Relaxed structures: InSb

Films of InSb with (11-20) faces were cut to different thicknesses. Each has the bulk's composition, and bare surfaces. The in-plane lattice was held at the bulk's, and all atoms relaxed.

InSb (P63mc), relaxed in LDA (SIESTA):
{"group": "P6_3mc", "cell": {"a": 4.569, "c": 7.518}, "sites": [["In", "2b", "1/3", "2/3", 0.0119], ["Sb", "2b", "1/3", "2/3", 0.6381]]}

The (11-20) surface of InSb (P63mc), 4.6 Å film, relaxed in r2SCAN (VASP):
8
Lattice="8.0098 0 0 0 7.6115 0 0 0 15.2964" pbc="T T F"
Sb 1.239 2.616 6.193
Sb 6.771 6.422 6.193
In 1.03 0.048 7.308
In 6.98 3.854 7.308
In 5.035 0.048 7.989
In 2.975 3.854 7.989
Sb 5.244 2.616 9.104
Sb 2.766 6.422 9.104

The (11-20) surface of InSb (P63mc), 4.6 Å film, relaxed in LDA (SIESTA):
8
Lattice="7.9135 0 0 0 7.5175 0 0 0 15.2964" pbc="T T F"
Sb 1.205 2.58 6.188
Sb 6.708 6.339 6.188
In 1.024 0.051 7.334
In 6.89 3.81 7.334
In 4.981 0.051 7.963
In 2.933 3.81 7.963
Sb 5.162 2.58 9.108
Sb 2.751 6.339 9.108

The (11-20) surface of InSb (P63mc), 6.9 Å film, relaxed in r2SCAN (VASP):
12
Lattice="8.0098 0 0 0 7.6115 0 0 0 17.5927" pbc="T T F"
Sb 1.527 2.733 6.23
Sb 6.483 6.539 6.23
In 0.926 0.086 6.949
In 7.084 3.891 6.949
Sb 5.308 2.629 8.796
In 2.534 3.532 8.796
Sb 2.702 6.434 8.796
In 5.476 7.338 8.796
In 0.926 0.086 10.644
In 7.084 3.891 10.644
Sb 1.527 2.733 11.363
Sb 6.483 6.539 11.363

The (11-20) surface of InSb (P63mc), 6.9 Å film, relaxed in LDA (SIESTA):
12
Lattice="7.9135 0 0 0 7.5175 0 0 0 17.5927" pbc="T T F"
Sb 1.513 2.707 6.249
Sb 6.4 6.465 6.249
In 0.922 0.084 6.983
In 6.992 3.842 6.983
Sb 5.221 2.586 8.796
In 2.479 3.486 8.796
Sb 2.693 6.345 8.796
In 5.434 7.245 8.796
In 0.922 0.084 10.609
In 6.992 3.842 10.609
Sb 1.513 2.707 11.343
Sb 6.4 6.465 11.343

The (11-20) surface of InSb (P63mc), 9.2 Å film, relaxed in r2SCAN (VASP):
16
Lattice="8.0098 0 0 0 7.6115 0 0 0 19.8891" pbc="T T F"
Sb 1.468 2.742 6.207
Sb 6.542 6.548 6.207
In 0.912 0.135 7.069
In 7.098 3.94 7.069
In 2.598 3.596 8.671
In 5.412 7.402 8.671
Sb 5.309 2.661 8.833
Sb 2.701 6.466 8.833
Sb 1.304 2.661 11.056
Sb 6.706 6.466 11.056
In 6.603 3.596 11.218
In 1.407 7.402 11.218
In 4.917 0.135 12.821
In 3.093 3.94 12.821
Sb 5.473 2.742 13.682
Sb 2.537 6.548 13.682

The (11-20) surface of InSb (P63mc), 9.2 Å film, relaxed in LDA (SIESTA):
16
Lattice="7.9135 0 0 0 7.5175 0 0 0 19.8891" pbc="T T F"
Sb 1.462 2.715 6.242
Sb 6.451 6.474 6.242
In 0.897 0.136 7.109
In 7.016 3.895 7.109
In 2.553 3.548 8.696
In 5.361 7.307 8.696
Sb 5.232 2.622 8.843
Sb 2.681 6.381 8.843
Sb 1.275 2.622 11.046
Sb 6.638 6.381 11.046
In 6.51 3.548 11.194
In 1.404 7.307 11.194
In 4.854 0.136 12.78
In 3.06 3.895 12.78
Sb 5.419 2.715 13.647
Sb 2.495 6.474 13.647
